Hf4O4TeS3 (I4mm)

Hf4O4TeS3 was built from ZrOTe (P4/nmm) by replacing 75% of the Te by S in an ordered pattern, then replacing Zr by Hf.

VASP relaxed the cell in r2SCAN+D3(BJ), with PBE PAW potentials (O, S, Te, Hf_pv), a 520 eV cutoff, Gaussian smearing of 0.1 eV. That geometry also served for the hybrid HSE06+D3(BJ) (VASP). A copy was also relaxed with rev-vdW-DF2 (VASP).

Computing times, on virtual CPUs of a shared AMD EPYC server
Method | k-points | One run
r2SCAN+D3(BJ) (VASP) | 7×7×7 | 4.3 min on 2 CPUs
rev-vdW-DF2 (VASP) | 7×7×7 | 2.5 min on 2 CPUs
r2SCAN (VASP) | 7×7×7 | 5.1 min on 2 CPUs
LMBJ (VASP) | 7×7×7 | 8.9 min on 2 CPUs
HSE06+D3(BJ) (VASP) | 4×4×4 | 24 min on 16 CPUs
One run is the wall time to compute the 12-atom cell from scratch, at fixed geometry with those k-points, plus any analysis of its bands, orbitals and charges, which differs between methods.

Spin-orbit coupling is left out of the properties listed below, though the crystal holds Te. The formation energy's elemental references include the S8 molecule. Optical values are for the mean permittivity over polarisations, from direct transitions, broadened by 0.1 eV or more, and lack excitons, local fields and phonons. They have a k-mesh of their own (10×10×10), which can leave them a few per cent off. For HSE06+D3(BJ) they come from the transitions of r2SCAN+D3(BJ), all moved by the difference between the direct gaps, which can jump by a few tenths of an eV where that gap changes its k-point or its bands. The onset of absorption is not the band gap. In tests on known crystals, it was typically 23% too low in PBEsol and 8% too low in r2SCAN, but 9% too high with the hybrid HSE06.

The crystal is tetragonal (I4mm). Its primitive cell in fractional coordinates:
a, b, c = 4.883, 4.883, 8.982 Å; α, β, γ = 105.77°, 105.77°, 90°
O 0.9997 0.9961 0.9958
O 0.4961 0.4997 0.9958
O 0.9997 0.4997 0.9958
O 0.4961 0.9961 0.9958
Hf 0.8228 0.8228 0.1457
Hf 0.3228 0.3228 0.1457
Hf 0.6737 0.1737 0.8473
Hf 0.1711 0.6711 0.8422
S 0.0973 0.0973 0.6946
S 0.5973 0.5973 0.6946
S 0.8966 0.3966 0.2932
Te 0.4267 0.9267 0.3535

Property | r2SCAN+D3(BJ) | HSE06+D3(BJ) | rev-vdW-DF2
Band gap (eV) | 1.66 | 2.10 | 1.29
Formation energy (eV/atom) | −2.732 | n/a | −2.582
Volume per atom (Å³) | 16.47 | n/a | 16.48
Onset of strong absorption (10 per μm), in eV | 2.84 | 3.24 | 2.43

In r2SCAN+D3(BJ) the gap is direct; the valence edge is mainly Te p and S p; the conduction edge is mainly Hf d.

At 0 K, the machine-learned potential SevenNet-0+D3(BJ) finds no imaginary vibration in a supercell of 48 atoms.